Relaxed structures: Ca4IrO6

In Ca4IrO6, one Ir atom in 4 was replaced by In, Sb or Bi. All runs used one cell of 44 atoms, in which the atoms and the lattice relaxed.

In substituting for Ir in Ca4IrO6 (R-3c), 1 in 4, spin-polarized, relaxed in r2SCAN:
{"group": "R-3", "cell": {"a": 9.406, "c": 22.345}, "sites": [["Ca", "6c", 0, 0, 0.1259], ["Ca", "6c", 0, 0, 0.3752], ["Ca", "18f", 0.0018, 0.3595, 0.3746], ["Ca", "18f", 0.0022, 0.6428, 0.1246], ["In", "3a", 0, 0, 0], ["Ir", "3b", 0, 0, 0.5], ["Ir", "6c", 0, 0, 0.2504], ["O", "18f", 0.0043, 0.8273, 0.5512], ["O", "18f", 0.0334, 0.1899, 0.302], ["O", "18f", 0.039, 0.1921, 0.8006], ["O", "18f", 0.0485, 0.8419, 0.0562]]}

In substituting for Ir in Ca4IrO6 (R-3c), 1 in 4, spin-polarized, relaxed in PBEsol:
{"group": "R-3", "cell": {"a": 9.351, "c": 22.247}, "sites": [["Ca", "6c", 0, 0, 0.1258], ["Ca", "6c", 0, 0, 0.375], ["Ca", "18f", 0.0016, 0.6425, 0.1247], ["Ca", "18f", 0.0025, 0.3594, 0.3745], ["In", "3a", 0, 0, 0], ["Ir", "3b", 0, 0, 0.5], ["Ir", "6c", 0, 0, 0.2504], ["O", "18f", 0.0017, 0.8259, 0.5514], ["O", "18f", 0.0327, 0.1902, 0.3021], ["O", "18f", 0.0387, 0.1924, 0.8009], ["O", "18f", 0.0501, 0.8419, 0.0565]]}

Sb substituting for Ir in Ca4IrO6 (R-3c), 1 in 4, spin-polarized, relaxed in r2SCAN:
{"group": "R-3", "cell": {"a": 9.352, "c": 22.399}, "sites": [["Ca", "6c", 0, 0, 0.1291], ["Ca", "6c", 0, 0, 0.3751], ["Ca", "18f", 0.0015, 0.3621, 0.8745], ["Ca", "18f", 0.0105, 0.364, 0.3758], ["Ir", "3b", 0, 0, 0.5], ["Ir", "6c", 0, 0, 0.2505], ["O", "18f", 0.0273, 0.1918, 0.3029], ["O", "18f", 0.0294, 0.1927, 0.8022], ["O", "18f", 0.035, 0.8427, 0.5519], ["O", "18f", 0.0375, 0.8488, 0.0518], ["Sb", "3a", 0, 0, 0]]}

Sb substituting for Ir in Ca4IrO6 (R-3c), 1 in 4, spin-polarized, relaxed in PBEsol:
{"group": "R-3", "cell": {"a": 9.3, "c": 22.286}, "sites": [["Ca", "6c", 0, 0, 0.129], ["Ca", "6c", 0, 0, 0.3753], ["Ca", "18f", 0.0004, 0.3615, 0.8744], ["Ca", "18f", 0.0106, 0.3633, 0.3758], ["Ir", "3b", 0, 0, 0.5], ["Ir", "6c", 0, 0, 0.2504], ["O", "18f", 0.0278, 0.1919, 0.3027], ["O", "18f", 0.0301, 0.1928, 0.8021], ["O", "18f", 0.0338, 0.8412, 0.5521], ["O", "18f", 0.0379, 0.8474, 0.0522], ["Sb", "3a", 0, 0, 0]]}

Sb substituting for Ir in Ca4IrO6 (R-3c), 1 in 4, spin-polarized, relaxed in r2SCANh:
{"group": "R-3", "cell": {"a": 9.337, "c": 22.374}, "sites": [["Ca", "6c", 0, 0, 0.1292], ["Ca", "6c", 0, 0, 0.3743], ["Ca", "18f", 0.008, 0.3648, 0.8748], ["Ca", "18f", 0.013, 0.3671, 0.3751], ["Ir", "3b", 0, 0, 0.5], ["Ir", "6c", 0, 0, 0.2506], ["O", "18f", 0.0244, 0.1917, 0.3036], ["O", "18f", 0.0257, 0.1928, 0.8026], ["O", "18f", 0.0382, 0.8481, 0.5506], ["O", "18f", 0.0424, 0.8525, 0.0518], ["Sb", "3a", 0, 0, 0]]}

Bi substituting for Ir in Ca4IrO6 (R-3c), 1 in 4, spin-polarized, relaxed in r2SCAN:
{"group": "R-3", "cell": {"a": 9.401, "c": 22.466}, "sites": [["Bi", "3a", 0, 0, 0], ["Ca", "6c", 0, 0, 0.1298], ["Ca", "6c", 0, 0, 0.3751], ["Ca", "18f", 0.0011, 0.3617, 0.874], ["Ca", "18f", 0.0154, 0.3176, 0.7094], ["Ir", "3b", 0, 0, 0.5], ["Ir", "6c", 0, 0, 0.2506], ["O", "18f", 0.0242, 0.8378, 0.5515], ["O", "18f", 0.0263, 0.1911, 0.3029], ["O", "18f", 0.0309, 0.1926, 0.8021], ["O", "18f", 0.0507, 0.8502, 0.0546]]}

Bi substituting for Ir in Ca4IrO6 (R-3c), 1 in 4, spin-polarized, relaxed in PBEsol:
{"group": "R-3", "cell": {"a": 9.352, "c": 22.353}, "sites": [["Bi", "3a", 0, 0, 0], ["Ca", "6c", 0, 0, 0.1297], ["Ca", "6c", 0, 0, 0.3753], ["Ca", "18f", 0.0007, 0.6393, 0.1262], ["Ca", "18f", 0.0144, 0.3175, 0.7095], ["Ir", "3b", 0, 0, 0.5], ["Ir", "6c", 0, 0, 0.2505], ["O", "18f", 0.0209, 0.835, 0.5518], ["O", "18f", 0.0266, 0.191, 0.3027], ["O", "18f", 0.0324, 0.1927, 0.8019], ["O", "18f", 0.0524, 0.8497, 0.0551]]}

Bi substituting for Ir in Ca4IrO6 (R-3c), 1 in 4, spin-polarized, relaxed in r2SCANh:
{"group": "R-3", "cell": {"a": 9.384, "c": 22.445}, "sites": [["Bi", "3a", 0, 0, 0], ["Ca", "6c", 0, 0, 0.1299], ["Ca", "6c", 0, 0, 0.3743], ["Ca", "18f", 0.0071, 0.3643, 0.8742], ["Ca", "18f", 0.0164, 0.3157, 0.7088], ["Ir", "3b", 0, 0, 0.5], ["Ir", "6c", 0, 0, 0.2507], ["O", "18f", 0.0242, 0.1913, 0.3036], ["O", "18f", 0.0272, 0.1926, 0.8024], ["O", "18f", 0.0293, 0.8437, 0.5503], ["O", "18f", 0.053, 0.8527, 0.0545]]}

Bi substituting for Ir in Ca4IrO6 (R-3c), 1 in 4, spin-polarized, relaxed in HSE06:
{"group": "R-3", "cell": {"a": 9.414, "c": 22.462}, "sites": [["Bi", "3a", 0, 0, 0], ["Ca", "6c", 0, 0, 0.13], ["Ca", "6c", 0, 0, 0.3741], ["Ca", "18f", 0.0084, 0.3636, 0.8742], ["Ca", "18f", 0.015, 0.3145, 0.7088], ["Ir", "3b", 0, 0, 0.5], ["Ir", "6c", 0, 0, 0.2507], ["O", "18f", 0.0241, 0.1909, 0.3035], ["O", "18f", 0.0274, 0.1922, 0.8024], ["O", "18f", 0.0286, 0.8449, 0.55], ["O", "18f", 0.0557, 0.8555, 0.0545]]}
